Relaxed structures: TiCr3O6

In TiCr3O6, every Cr atom was replaced by Mn, Fe or Co. Each began in the structure of TiCr3O6, and the atoms and the lattice relaxed within its symmetry.

TiMn3O6 (R3), spin-polarized, relaxed in PBE (VASP):
{"group": "R3", "cell": {"a": 5.065, "c": 14.217}, "sites": [["Mn", "3a", 0, 0, 0.1546], ["Mn", "3a", 0, 0, 0.3604], ["Mn", "3a", 0, 0, 0.6455], ["O", "9b", 0.0096, 0.6378, 0.4202], ["O", "9b", 0.036, 0.354, 0.9098], ["Ti", "3a", 0, 0, 0.8495]]}

TiFe3O6 (R3), spin-polarized, relaxed in PBE (VASP):
{"group": "R3", "cell": {"a": 5.078, "c": 13.965}, "sites": [["Fe", "3a", 0, 0, 0.1433], ["Fe", "3a", 0, 0, 0.3592], ["Fe", "3a", 0, 0, 0.6469], ["O", "9b", 0.0278, 0.346, 0.9148], ["O", "9b", 0.0285, 0.6721, 0.4168], ["Ti", "3a", 0, 0, 0.8558]]}
